Relaxed structures: Ti5Mn4Co

In Ti5Mn4Co, every Ti atom was replaced by Nb, Hf or Ta. Each began in the structure of Ti5Mn4Co, and the atoms and the lattice relaxed within its symmetry.

Ti5Mn4Co (P4/mmm), relaxed in PBEsol (VASP):
{"group": "P4/mmm", "cell": {"a": 2.935, "c": 14.667}, "sites": [["Co", "1d", 0.5, 0.5, 0.5], ["Mn", "2h", 0.5, 0.5, 0.0999], ["Mn", "2h", 0.5, 0.5, 0.3019], ["Ti", "1a", 0, 0, 0], ["Ti", "2g", 0, 0, 0.2006], ["Ti", "2g", 0, 0, 0.3979]]}

Nb5Mn4Co (P4/mmm), spin-polarized, relaxed in PBEsol (VASP):
{"group": "P4/mmm", "cell": {"a": 3.027, "c": 15.152}, "sites": [["Co", "1d", 0.5, 0.5, 0.5], ["Mn", "2h", 0.5, 0.5, 0.0997], ["Mn", "2h", 0.5, 0.5, 0.2997], ["Nb", "1a", 0, 0, 0], ["Nb", "2g", 0, 0, 0.1996], ["Nb", "2g", 0, 0, 0.3982]]}

Ta5Mn4Co (P4/mmm), spin-polarized, relaxed in PBEsol (VASP):
{"group": "P4/mmm", "cell": {"a": 3.027, "c": 15.152}, "sites": [["Co", "1d", 0.5, 0.5, 0.5], ["Mn", "2h", 0.5, 0.5, 0.0998], ["Mn", "2h", 0.5, 0.5, 0.3001], ["Ta", "1a", 0, 0, 0], ["Ta", "2g", 0, 0, 0.1994], ["Ta", "2g", 0, 0, 0.3984]]}

Hf5Mn4Co (P4/mmm), held on the lattice of Ti5Mn4Co, relaxed in PBEsol (VASP):
{"group": "P4/mmm", "cell": {"a": 2.935, "c": 14.667}, "sites": [["Co", "1d", 0.5, 0.5, 0.5], ["Hf", "1a", 0, 0, 0], ["Hf", "2g", 0, 0, 0.2009], ["Hf", "2g", 0, 0, 0.3999], ["Mn", "2h", 0.5, 0.5, 0.1003], ["Mn", "2h", 0.5, 0.5, 0.3025]]}
